Relaxed structures: PuGe3

In PuGe3, one Pu atom in 8 was replaced by Y, La or W. All runs used one cell of 32 atoms, in which the atoms and the lattice relaxed.

PuGe3 (P4/mmm), spin-polarized, relaxed in PBEsol:
{"group": "P4/mmm", "cell": {"a": 4.195, "c": 4.131}, "sites": [["Ge", "1c", 0.5, 0.5, 0], ["Ge", "2e", 0, 0.5, 0.5], ["Pu", "1a", 0, 0, 0]]}

Y substituting for Pu in PuGe3 (P4/mmm), 1 in 8, spin-polarized, relaxed in PBEsol:
{"group": "I4/mmm", "cell": {"a": 8.399, "c": 16.592}, "sites": [["Ge", "8f", 0.25, 0.25, 0.25], ["Ge", "8h", 0.2475, 0.2475, 0.5], ["Ge", "16n", 0, 0.2497, 0.3749], ["Ge", "16n", 0, 0.251, 0.1259], ["Pu", "2b", 0, 0, 0.5], ["Pu", "4c", 0, 0.5, 0], ["Pu", "4d", 0, 0.5, 0.25], ["Pu", "4e", 0, 0, 0.2495], ["Y", "2a", 0, 0, 0]]}

La substituting for Pu in PuGe3 (P4/mmm), 1 in 8, spin-polarized, relaxed in PBEsol:
{"group": "I4/mmm", "cell": {"a": 8.429, "c": 16.689}, "sites": [["Ge", "8f", 0.25, 0.25, 0.25], ["Ge", "8h", 0.2444, 0.2444, 0.5], ["Ge", "16n", 0, 0.2498, 0.375], ["Ge", "16n", 0, 0.254, 0.1276], ["La", "2a", 0, 0, 0], ["Pu", "2b", 0, 0, 0.5], ["Pu", "4c", 0, 0.5, 0], ["Pu", "4d", 0, 0.5, 0.25], ["Pu", "4e", 0, 0, 0.2499]]}

W substituting for Pu in PuGe3 (P4/mmm), 1 in 8, spin-polarized, relaxed in PBEsol (doubtful: the result may have an error that comes from the set-up or the analysis):
32
Lattice="-0.0995 8.3692 0.0005 -8.4441 0.0995 0.0005 4.1718 4.1354 8.2002" pbc="T T T"
W -0.642 0.384 0
Ge -0.017 6.397 1.884
Ge -6.499 8.39 1.943
Ge -0.005 2.019 2.031
Ge -6.358 4.219 2.038
Ge -4.235 2.116 2.059
Ge -2.128 4.193 2.052
Ge -4.252 6.318 2.059
Ge -2.22 8.415 2.102
Pu -4.234 4.202 4.087
Pu -0.02 4.161 4.065
Ge -6.385 6.335 4.122
Ge -2.149 6.273 4.084
Pu -0.062 8.337 4.108
Pu -4.292 8.395 4.131
Ge -6.421 10.508 4.112
Ge -2.213 10.47 4.075
Ge 2.053 4.181 6.095
Ge -0.062 6.251 6.137
Ge 2.043 8.327 6.144
Ge -0.08 10.453 6.137
Ge -4.277 6.252 6.167
Ge -2.186 8.354 6.158
Ge -2.227 4.156 6.253
Ge -4.289 10.631 6.311
Ge -2.275 6.119 8.198
Ge 1.887 6.388 8.198
Pu -4.273 8.361 8.198
Pu -0.079 8.385 8.198
Ge -2.245 10.489 8.198
Ge 2.107 10.481 8.198
Pu -0.135 12.518 8.198
